Relaxed structures: Zn8S3Se2Te3

In Zn8S3Se2Te3, one S atom in 6 (site 2 of 3) was replaced by P or As. All runs used one cell of 32 atoms, in which the atoms and the lattice relaxed.

P substituting for S (site 2 of 3) in Zn8S3Se2Te3 (Pm), 1 in 6, relaxed in r2SCAN:
32
Lattice="-7.0675 4.0053 -0.0155 -7.0675 -4.0053 -0.0155 4.7409 0 13.3248" pbc="T T T"
Te -9.463 0 0.815
S -5.827 -1.992 0.881
Te -2.386 0 0.853
S -5.827 1.992 0.881
Zn -8.016 -1.99 1.704
Zn -8.016 1.99 1.704
Zn -11.921 0 1.814
Zn -4.846 0 1.785
Se -8.245 -2.011 4.129
P -11.78 0 4.095
S -4.712 0 4.117
Se -8.245 2.011 4.129
Zn -3.671 -2.066 4.817
Zn -6.963 0 4.794
Zn 0.16 0 4.799
Zn -3.671 2.066 4.817
Se -3.587 -1.992 7.39
Te -7.032 0 7.426
Te 0.022 0 7.447
Se -3.587 1.992 7.39
Zn -9.514 0 8.169
Zn -2.445 0 8.21
Zn -5.777 -2.011 8.505
Zn -5.777 2.011 8.505
S -5.886 -2.005 10.849
Te -9.391 0 10.803
Te -2.327 0 10.824
S -5.886 2.005 10.849
Zn -4.829 0 11.561
Zn 2.243 0 11.587
Zn -0.99 -1.998 11.847
Zn -0.99 1.998 11.847

P substituting for S (site 2 of 3) in Zn8S3Se2Te3 (Pm), 1 in 6, relaxed in PBEsol:
32
Lattice="-7.025 3.9731 -0.018 -7.025 -3.9731 -0.018 4.7174 0 13.2357" pbc="T T T"
Te -9.406 0 0.81
Te -2.368 0 0.849
S -5.786 -1.977 0.872
S -5.786 1.977 0.872
Zn -7.961 -1.973 1.688
Zn -7.961 1.973 1.688
Zn -11.85 0 1.791
Zn -4.813 0 1.769
Se -8.199 -1.997 4.102
P -11.706 0 4.063
S -4.68 0 4.088
Se -8.199 1.997 4.102
Zn -3.645 -2.043 4.784
Zn -6.917 0 4.757
Zn 0.16 0 4.764
Zn -3.645 2.043 4.784
Se -3.569 -1.975 7.332
Se -3.569 1.975 7.332
Te -6.99 0 7.37
Te 0.02 0 7.391
Zn -9.457 0 8.108
Zn -2.428 0 8.155
Zn -5.744 -1.995 8.451
Zn -5.744 1.995 8.451
Te -9.33 0 10.722
Te -2.31 0 10.749
S -5.847 -1.988 10.777
S -5.847 1.988 10.777
Zn -4.795 0 11.482
Zn 2.235 0 11.51
Zn -0.977 -1.982 11.767
Zn -0.977 1.982 11.767

As substituting for S (site 2 of 3) in Zn8S3Se2Te3 (Pm), 1 in 6, relaxed in r2SCAN:
32
Lattice="-7.0423 4.0701 -0.0583 -7.0423 -4.0701 -0.0583 4.8051 0 13.2835" pbc="T T T"
S -5.823 -2.011 0.835
Te -9.437 0 0.77
Te -2.369 0 0.836
S -5.823 2.011 0.835
Zn -8.034 -2.027 1.61
Zn -11.959 0 1.644
Zn -8.034 2.027 1.61
Zn -4.824 0 1.731
As -11.666 0 4.019
Se -8.173 -2.03 4.056
S -4.657 0 4.071
Se -8.173 2.03 4.056
Zn -3.59 -2.027 4.816
Zn -6.907 0 4.75
Zn 0.075 0 4.771
Zn -3.59 2.027 4.816
Se -3.481 -2.017 7.351
Te -6.925 0 7.365
Te 0.123 0 7.423
Se -3.481 2.017 7.351
Zn -9.41 0 8.07
Zn -2.374 0 8.161
Zn -5.706 -2.03 8.412
Zn -5.706 2.03 8.412
Te -9.276 0 10.699
S -5.784 -2.039 10.758
Te -2.239 0 10.777
S -5.784 2.039 10.758
Zn -4.773 0 11.46
Zn 2.299 0 11.534
Zn -0.929 -2.036 11.754
Zn -0.929 2.036 11.754

As substituting for S (site 2 of 3) in Zn8S3Se2Te3 (Pm), 1 in 6, relaxed in PBEsol:
32
Lattice="-6.9932 4.0381 -0.0529 -6.9932 -4.0381 -0.0529 4.762 0 13.205" pbc="T T T"
S -5.775 -1.995 0.833
Te -9.37 0 0.771
Te -2.349 0 0.833
S -5.775 1.995 0.833
Zn -7.971 -2.01 1.606
Zn -11.87 0 1.639
Zn -7.971 2.01 1.606
Zn -4.789 0 1.722
Se -8.124 -2.014 4.04
As -11.588 0 4.001
S -4.627 0 4.05
Se -8.124 2.014 4.04
Zn -6.863 0 4.725
Zn 0.075 0 4.749
Zn -3.569 -2.005 4.791
Zn -3.569 2.005 4.791
Se -3.471 -2 7.307
Te -6.886 0 7.324
Se -3.471 2 7.307
Te 0.109 0 7.378
Zn -9.355 0 8.032
Zn -2.365 0 8.125
Zn -5.676 -2.016 8.378
Zn -5.676 2.016 8.378
Te -9.22 0 10.643
S -5.752 -2.023 10.705
Te -2.232 0 10.717
S -5.752 2.023 10.705
Zn -4.746 0 11.402
Zn 2.275 0 11.467
Zn -0.929 -2.019 11.691
Zn -0.929 2.019 11.691
